Relaxed structures: PtPd3In4

One point defect at a time was put into PtPd3In4: In vacancy (next to 5 Pd and 3 Pt); Pt vacancy. The perfect cell has 32 atoms. Its lattice was held, and the atoms relaxed.

A neutral In vacancy (next to 5 Pd and 3 Pt) in PtPd3In4 (R-3m), 32-atom cell, relaxed in r2SCAN:
{"group": "R3m", "cell": {"a": 9.249, "c": 22.679}, "sites": [["In", "3a", 0, 0, 0.1245], ["In", "3a", 0, 0, 0.6239], ["In", "3a", 0, 0, 0.8761], ["In", "9b", 0.0003, 0.5002, 0.8753], ["In", "9b", 0.0136, 0.5068, 0.1207], ["In", "9b", 0.1671, 0.3342, 0.7082], ["In", "9b", 0.175, 0.3501, 0.9632], ["Pd", "3a", 0, 0, 0.2441], ["Pd", "3a", 0, 0, 0.5026], ["Pd", "3a", 0, 0, 0.7553], ["Pd", "9b", 0.0044, 0.5022, 0.501], ["Pd", "9b", 0.0092, 0.5046, 0.7534], ["Pd", "9b", 0.1692, 0.3383, 0.5799], ["Pt", "3a", 0, 0, 0.9981], ["Pt", "9b", 0.174, 0.348, 0.3318]]}

A neutral In vacancy (next to 5 Pd and 3 Pt) in PtPd3In4 (R-3m), 32-atom cell, relaxed in PBEsol:
{"group": "R3m", "cell": {"a": 9.197, "c": 22.543}, "sites": [["In", "3a", 0, 0, 0.1246], ["In", "3a", 0, 0, 0.3762], ["In", "3a", 0, 0, 0.8754], ["In", "9b", 0.0009, 0.5005, 0.6249], ["In", "9b", 0.0162, 0.5081, 0.3705], ["In", "9b", 0.1667, 0.3334, 0.4582], ["In", "9b", 0.1733, 0.3467, 0.2122], ["Pd", "3a", 0, 0, 0.2459], ["Pd", "3a", 0, 0, 0.4974], ["Pd", "3a", 0, 0, 0.7553], ["Pd", "9b", 0.0056, 0.5028, 0.7526], ["Pd", "9b", 0.1688, 0.3377, 0.8323], ["Pd", "9b", 0.1712, 0.3423, 0.5805], ["Pt", "3a", 0, 0, 0.0022], ["Pt", "9b", 0.0138, 0.5069, 0.0014]]}

A neutral Pt vacancy in PtPd3In4 (R-3m), 32-atom cell, relaxed in r2SCAN:
{"group": "R-3m", "cell": {"a": 9.249, "c": 22.679}, "sites": [["In", "6c", 0, 0, 0.1256], ["In", "6c", 0, 0, 0.377], ["In", "18h", 0.0006, 0.5003, 0.3755], ["In", "18h", 0.0048, 0.5024, 0.126], ["Pd", "3a", 0, 0, 0], ["Pd", "6c", 0, 0, 0.252], ["Pd", "9e", 0, 0.5, 0], ["Pd", "18h", 0.0043, 0.5021, 0.2515], ["Pt", "9d", 0, 0.5, 0.5]]}

A neutral Pt vacancy in PtPd3In4 (R-3m), 32-atom cell, relaxed in PBEsol:
{"group": "R-3m", "cell": {"a": 9.197, "c": 22.543}, "sites": [["In", "6c", 0, 0, 0.123], ["In", "6c", 0, 0, 0.3745], ["In", "18h", 0.0013, 0.5006, 0.8754], ["In", "18h", 0.006, 0.503, 0.6259], ["Pd", "3b", 0, 0, 0.5], ["Pd", "6c", 0, 0, 0.2488], ["Pd", "9d", 0, 0.5, 0.5], ["Pd", "18h", 0.0023, 0.5011, 0.7514], ["Pt", "9e", 0, 0.5, 0]]}
